Relaxed structures: Cs2CaCd2S4

Films of Cs2CaCd2S4 with (010) faces were cut to different thicknesses. Each has the bulk's composition, and bare surfaces. Indices refer to the conventional cell of the ordered crystal (C2/m). The in-plane lattice was held at the bulk's, and all atoms relaxed.

Cs2CaCd2S4 (C2/m), relaxed in HSE06:
{"group": "C2/m", "cell": {"a": 16.165, "b": 4.244, "c": 8.144, "beta": 107.85}, "sites": [["Ca", "2a", 0, 0, 0], ["Cd", "4i", 0.1688, 0.5, 0.9778], ["Cs", "4i", 0.1257, 0, 0.5404], ["S", "4i", 0.0189, 0.5, 0.7782], ["S", "4i", 0.2035, 0, 0.1664]]}

Cs2CaCd2S4 (C2/m), relaxed in r2SCAN+D3(BJ):
{"group": "C2/m", "cell": {"a": 15.883, "b": 4.209, "c": 8.08, "beta": 107.78}, "sites": [["Ca", "2a", 0, 0, 0], ["Cd", "4i", 0.168, 0.5, 0.9762], ["Cs", "4i", 0.1272, 0, 0.5425], ["S", "4i", 0.0165, 0.5, 0.7743], ["S", "4i", 0.2023, 0, 0.1683]]}

The (010) surface of Cs2CaCd2S4 (C2/m), 4.2 Å film, relaxed in HSE06:
18
Lattice="15.7104 0.0318 0 -1.666 7.9737 0 0 0 15.0935" pbc="T T F"
S -0.041 2.305 6.367
S 14.085 5.703 6.367
Cd 2.327 2.131 6.505
Cd 11.717 5.875 6.505
Cs 9.762 0.947 6.765
S 4.229 3.692 6.763
S 9.816 4.314 6.764
Cs 4.284 7.058 6.766
Ca 7.022 4.002 7.466
Ca 0 0.001 7.628
S 2.793 0.311 8.33
Cs 12.971 3.088 8.329
Cs 1.073 4.919 8.327
S 11.251 7.695 8.33
Cd 4.695 1.872 8.589
Cd 9.349 6.134 8.588
S 7.063 1.698 8.726
S 6.981 6.306 8.727

The (010) surface of Cs2CaCd2S4 (C2/m), 4.2 Å film, relaxed in PBEsol:
18
Lattice="15.3702 -0.0001 0 -1.6459 7.8324 0 0 0 15.0935" pbc="T T F"
S -0.14 2.238 6.487
S 13.864 5.595 6.488
Cd 2.217 2.039 6.558
Cd 11.507 5.794 6.558
Cs 9.626 0.886 6.7
S 4.108 3.605 6.662
S 9.617 4.227 6.663
Cs 4.098 6.945 6.7
Ca 6.862 3.916 7.266
Ca 0 0.001 7.827
S 2.754 0.312 8.432
Cs 12.606 3.03 8.394
Cs 1.119 4.804 8.393
S 10.969 7.522 8.431
Cd 4.645 1.877 8.536
Cd 9.08 5.955 8.536
S 7.002 1.678 8.606
S 6.723 6.154 8.606

The (010) surface of Cs2CaCd2S4 (C2/m), 4.2 Å film, relaxed in r2SCAN:
18
Lattice="15.6135 -0.0079 0 -1.6759 7.9697 0 0 0 15.0935" pbc="T T F"
Cd 2.256 2.095 6.546
S -0.116 2.265 6.483
S 14.054 5.697 6.482
Cd 11.682 5.867 6.546
Cs 9.778 0.911 6.684
S 4.185 3.638 6.653
S 9.752 4.325 6.652
Cs 4.159 7.052 6.683
Ca 6.969 3.981 7.283
Ca 0 0 7.811
S 2.784 0.343 8.441
Cs 12.804 3.063 8.41
Cs 1.134 4.899 8.41
S 11.154 7.619 8.441
Cd 4.713 1.886 8.548
Cd 9.224 6.077 8.547
S 7.085 1.716 8.611
S 6.852 6.246 8.611

The (010) surface of Cs2CaCd2S4 (C2/m), 4.2 Å film, relaxed in r2SCAN+D3(BJ):
18
Lattice="15.4699 -0.0289 0 -1.6712 7.9022 0 0 0 15.0935" pbc="T T F"
Cs 9.76 0.876 6.57
Cd 2.184 2.05 6.574
S -0.186 2.228 6.604
S 4.127 3.565 6.56
S 9.672 4.309 6.56
S 13.985 5.646 6.604
Cd 11.615 5.824 6.574
Cs 4.039 6.998 6.57
Ca 6.899 3.937 7.117
Ca 0 0.001 7.976
S 2.772 0.373 8.534
S 7.085 1.709 8.49
Cd 4.716 1.887 8.52
Cs 12.61 3.032 8.524
Cs 1.189 4.842 8.523
Cd 9.083 5.987 8.52
S 6.713 6.165 8.489
S 11.026 7.502 8.533

The (010) surface of Cs2CaCd2S4 (C2/m), 6.3 Å film, relaxed in HSE06 (doubtful: the cell's symmetry or starting geometry may have kept it from a lower structure):
27
Lattice="15.7104 0.0318 0 -1.666 7.9737 0 0 0 17.1856" pbc="T T F"
S 4.508 3.19 6.227
Cs 10.144 1.099 6.342
S 9.59 4.753 6.275
Cs 3.801 6.79 6.304
Cd 2.396 1.932 6.61
S 0.075 2.009 6.601
S 13.999 6.02 6.592
Cd 11.673 6.077 6.62
Ca 7.041 3.985 6.798
Ca 0 0 8.593
S 3.342 0.242 8.599
S 7.508 2.021 8.626
Cd 4.963 2.189 8.588
Cs 13.299 3.202 8.551
Cs 0.745 4.804 8.635
Cd 9.081 5.817 8.598
S 6.537 5.985 8.56
S 10.702 7.764 8.587
Ca 7.004 4.022 10.387
Cd 2.371 1.929 10.566
S 0.045 1.986 10.593
S 13.969 5.997 10.584
Cd 11.648 6.074 10.575
Cs 3.9 6.907 10.844
Cs 10.244 1.216 10.881
S 4.454 3.253 10.911
S 9.537 4.816 10.958

The (010) surface of Cs2CaCd2S4 (C2/m), 6.3 Å film, relaxed in PBEsol (doubtful: the cell's symmetry or starting geometry may have kept it from a lower structure):
27
Lattice="15.3702 -0.0001 0 -1.6459 7.8324 0 0 0 17.1856" pbc="T T F"
S 4.314 3.253 6.258
S 9.433 4.552 6.28
Cs 9.923 0.932 6.433
Cs 3.765 6.856 6.419
Cd 2.248 1.925 6.612
S -0.062 1.97 6.596
Cd 11.486 5.909 6.616
S 13.798 5.869 6.594
Ca 6.871 3.908 6.812
Ca 0 0 8.593
S 3.177 0.273 8.596
S 7.257 1.918 8.607
Cd 4.729 2.271 8.59
Cs 12.959 3.134 8.58
Cs 0.765 4.699 8.606
Cd 8.995 5.562 8.596
S 6.467 5.915 8.579
S 10.547 7.56 8.59
Ca 6.854 3.925 10.373
Cd 2.238 1.924 10.569
S -0.074 1.964 10.592
Cd 11.476 5.908 10.574
S 13.787 5.863 10.59
Cs 9.959 0.976 10.767
Cs 3.801 6.901 10.753
S 4.291 3.28 10.906
S 9.41 4.58 10.927

The (010) surface of Cs2CaCd2S4 (C2/m), 6.3 Å film, relaxed in r2SCAN (doubtful: the cell's symmetry or starting geometry may have kept it from a lower structure):
27
Lattice="15.6135 -0.0079 0 -1.6759 7.9697 0 0 0 17.1856" pbc="T T F"
S 4.404 3.268 6.241
S 9.564 4.658 6.268
Cs 10.095 0.974 6.375
Cs 3.791 6.93 6.356
S -0.019 1.996 6.581
Cd 2.304 1.954 6.59
Cd 11.647 6.009 6.595
S 13.973 5.976 6.578
Ca 6.979 3.97 6.799
Ca 0 0 8.593
S 3.233 0.284 8.597
S 7.382 1.969 8.611
Cd 4.834 2.256 8.59
Cs 13.156 3.175 8.574
Cs 0.782 4.787 8.612
Cd 9.103 5.706 8.596
S 6.556 5.993 8.574
S 10.704 7.679 8.588
Ca 6.958 3.992 10.387
S -0.035 1.987 10.608
Cd 2.29 1.953 10.591
Cd 11.634 6.008 10.595
S 13.957 5.966 10.604
Cs 10.146 1.032 10.829
Cs 3.843 6.988 10.81
S 4.374 3.304 10.918
S 9.534 4.695 10.944

The (010) surface of Cs2CaCd2S4 (C2/m), 8.4 Å film, relaxed in HSE06:
36
Lattice="15.7104 0.0318 0 -1.666 7.9737 0 0 0 19.2777" pbc="T T F"
S 4.338 3.53 6.325
S 9.707 4.476 6.325
S 0.023 2.031 6.515
Cd 2.369 2.034 6.506
Cd 11.676 5.972 6.506
S 14.021 5.975 6.515
Cs 9.922 0.847 6.685
Cs 4.122 7.159 6.685
Ca 7.022 4.003 6.89
Ca 0 0 8.321
Cs 13.142 3.193 8.34
Cs 0.903 4.813 8.34
S 3.155 0.362 8.512
S 10.889 7.644 8.512
S 7.198 1.993 8.627
S 6.846 6.013 8.627
Cd 4.74 2.463 8.66
Cd 9.305 5.543 8.66
Cd 2.282 1.54 10.618
Cd 11.762 6.466 10.618
S -0.176 2.01 10.651
S 14.221 5.996 10.651
S 3.867 3.641 10.766
S 10.177 4.365 10.766
Cs 9.591 0.842 10.938
Cs 4.453 7.164 10.938
Ca 7.022 4.003 10.957
Ca 0 0 12.387
Cs 12.811 3.188 12.593
Cs 1.234 4.818 12.593
Cd 4.653 1.97 12.771
S 6.999 1.972 12.763
S 7.046 6.034 12.763
Cd 9.391 6.037 12.771
S 2.685 0.473 12.953
S 11.36 7.533 12.953

The (010) surface of Cs2CaCd2S4 (C2/m), 8.4 Å film, relaxed in PBEsol:
36
Lattice="15.3702 -0.0001 0 -1.6459 7.8324 0 0 0 19.2777" pbc="T T F"
S 4.193 3.465 6.321
S 9.53 4.368 6.321
S -0.091 2.004 6.609
Cd 2.24 1.986 6.561
Cd 11.483 5.847 6.561
S 13.815 5.829 6.609
Cs 9.756 0.794 6.672
Cs 3.968 7.04 6.672
Ca 6.862 3.917 6.853
Ca 0 0 8.41
S 3.06 0.321 8.54
Cs 12.81 3.157 8.478
Cs 0.914 4.676 8.478
S 10.665 7.513 8.54
S 7.059 1.92 8.573
Cd 4.619 2.423 8.633
Cd 9.105 5.41 8.633
S 6.665 5.913 8.573
Cd 2.243 1.493 10.645
Cd 11.481 6.339 10.645
S -0.197 1.997 10.705
S 3.802 3.596 10.738
S 9.922 4.236 10.738
S 13.921 5.837 10.705
Cs 9.422 0.759 10.8
Cs 4.302 7.074 10.8
Ca 6.862 3.917 10.868
Ca 0 0 12.425
Cs 12.476 3.123 12.605
Cs 1.248 4.709 12.605
Cd 4.622 1.931 12.716
S 6.953 1.913 12.669
S 6.771 5.92 12.669
Cd 9.103 5.902 12.716
S 2.669 0.451 12.957
S 11.056 7.381 12.957

The (010) surface of Cs2CaCd2S4 (C2/m), 8.4 Å film, relaxed in r2SCAN:
36
Lattice="15.6135 -0.0079 0 -1.6759 7.9697 0 0 0 19.2777" pbc="T T F"
S 4.278 3.496 6.295
S 9.659 4.466 6.294
Cd 2.296 2.023 6.515
Cd 11.642 5.94 6.515
Cs 9.91 0.813 6.629
S -0.048 2.026 6.558
S 13.986 5.937 6.558
Cs 4.028 7.15 6.629
Ca 6.969 3.981 6.846
Ca 0 0 8.372
Cs 13.007 3.189 8.429
Cs 0.93 4.774 8.43
S 3.103 0.347 8.533
S 10.835 7.616 8.533
S 7.161 1.967 8.577
Cd 4.7 2.442 8.631
Cd 9.238 5.52 8.631
S 6.777 5.996 8.576
Cd 2.269 1.539 10.647
Cd 11.669 6.423 10.647
S -0.192 2.015 10.701
S 3.866 3.635 10.745
S 10.071 4.328 10.745
S 14.13 5.947 10.701
Cs 9.575 0.785 10.848
Cs 4.362 7.177 10.848
Ca 6.969 3.981 10.905
Ca 0 0 12.432
Cs 12.673 3.161 12.649
Cs 1.265 4.802 12.649
S 7.017 1.956 12.72
S 6.921 6.007 12.72
Cd 4.673 1.959 12.762
Cd 9.264 6.004 12.762
S 2.69 0.485 12.983
S 11.247 7.477 12.983

The (010) surface of Cs2CaCd2S4 (C2/m), 8.4 Å film, relaxed in r2SCAN+D3(BJ):
36
Lattice="15.4699 -0.0289 0 -1.6712 7.9022 0 0 0 19.2777" pbc="T T F"
S 4.218 3.446 6.27
S 9.581 4.428 6.27
Cd 2.231 1.987 6.507
Cd 11.567 5.887 6.507
Cs 9.849 0.792 6.598
S -0.108 2.007 6.584
S 13.906 5.867 6.584
Cs 3.95 7.082 6.598
Ca 6.899 3.937 6.813
Ca 0 0 8.411
S 3.056 0.331 8.543
S 7.103 1.934 8.549
Cs 12.856 3.162 8.481
Cs 0.942 4.712 8.481
S 6.695 5.94 8.549
S 10.743 7.543 8.543
Cd 4.648 2.42 8.613
Cd 9.151 5.454 8.613
Cd 2.252 1.517 10.665
S -0.204 2.004 10.729
S 3.843 3.606 10.735
S 9.955 4.268 10.735
S 14.003 5.87 10.729
Cd 11.547 6.357 10.665
Cs 9.513 0.747 10.796
Cs 4.286 7.127 10.796
Ca 6.899 3.937 10.867
Ca 0 0 12.465
S 7.007 1.93 12.694
Cs 12.52 3.116 12.68
Cs 1.278 4.758 12.68
S 6.792 5.944 12.694
Cd 4.668 1.951 12.771
Cd 9.131 5.923 12.771
S 2.681 0.491 13.008
S 11.117 7.383 13.008
